Relaxed structures: Ti3Ir

In Ti3Ir, one Ir atom in 8 was replaced by Co or Pt. All runs used one cell of 32 atoms, in which the atoms and the lattice relaxed.

Co substituting for Ir in Ti3Ir (Pm-3n), 1 in 8, relaxed in PBEsol (VASP):
{"group": "Im-3", "cell": {"a": 9.879}, "sites": [["Co", "2a", 0, 0, 0], ["Ir", "6b", 0, 0, 0.5], ["Ir", "8c", 0.25, 0.25, 0.25], ["Ti", "24g", 0, 0.2481, 0.123], ["Ti", "24g", 0, 0.2506, 0.374]]}

Pt substituting for Ir in Ti3Ir (Pm-3n), 1 in 8, relaxed in PBEsol (VASP):
{"group": "Im-3", "cell": {"a": 9.909}, "sites": [["Ir", "6b", 0, 0, 0.5], ["Ir", "8c", 0.25, 0.25, 0.25], ["Pt", "2a", 0, 0, 0], ["Ti", "24g", 0, 0.2502, 0.3745], ["Ti", "24g", 0, 0.2518, 0.1246]]}
